Relaxed structures: Cr3Ir

The amount of Co in Cr3Ir was varied, by putting it in place of one Ir atom in cells of 32 and 16 atoms. In each cell the atoms and the lattice relaxed.

Cr3Ir (Pm-3n), relaxed in optB88-vdW (VASP):
{"group": "Pm-3n", "cell": {"a": 4.633}, "sites": [["Cr", "6c", 0, 0.5, 0.25], ["Ir", "2a", 0, 0, 0]]}

Co substituting for Ir in Cr3Ir (Pm-3n), 25% Co, relaxed in r2SCAN (our DFT code):
{"group": "Fm-3", "cell": {"a": 9.148}, "sites": [["Co", "4a", 0, 0, 0], ["Cr", "48h", 0, 0.1196, 0.2433], ["Ir", "4b", 0, 0, 0.5], ["Ir", "8c", 0.25, 0.25, 0.25]]}

Co substituting for Ir in Cr3Ir (Pm-3n), 25% Co, relaxed in PBEsol (our DFT code):
{"group": "Fm-3", "cell": {"a": 9.109}, "sites": [["Co", "4a", 0, 0, 0], ["Cr", "48h", 0, 0.1207, 0.2438], ["Ir", "4b", 0, 0, 0.5], ["Ir", "8c", 0.25, 0.25, 0.25]]}

Co substituting for Ir in Cr3Ir (Pm-3n), 25% Co, relaxed in optB88-vdW (VASP):
{"group": "Fm-3", "cell": {"a": 9.19}, "sites": [["Co", "4a", 0, 0, 0], ["Cr", "48h", 0, 0.1188, 0.243], ["Ir", "4b", 0, 0, 0.5], ["Ir", "8c", 0.25, 0.25, 0.25]]}

Co substituting for Ir in Cr3Ir (Pm-3n), 25% Co, relaxed in r2SCAN+rVV10 (our DFT code):
{"group": "Fm-3", "cell": {"a": 9.124}, "sites": [["Co", "4a", 0, 0, 0], ["Cr", "48h", 0, 0.1198, 0.2434], ["Ir", "4b", 0, 0, 0.5], ["Ir", "8c", 0.25, 0.25, 0.25]]}

Co substituting for Ir in Cr3Ir (Pm-3n), 25% Co, relaxed in HSE06 (our DFT code):
{"group": "Fm-3", "cell": {"a": 9.092}, "sites": [["Co", "4a", 0, 0, 0], ["Cr", "48h", 0, 0.1176, 0.2412], ["Ir", "4b", 0, 0, 0.5], ["Ir", "8c", 0.25, 0.25, 0.25]]}

Co substituting for Ir in Cr3Ir (Pm-3n), 25% Co, relaxed in LDA (SIESTA):
{"group": "Fm-3", "cell": {"a": 9.044}, "sites": [["Co", "4a", 0, 0, 0], ["Cr", "48h", 0, 0.1207, 0.2435], ["Ir", "4b", 0, 0, 0.5], ["Ir", "8c", 0.25, 0.25, 0.25]]}
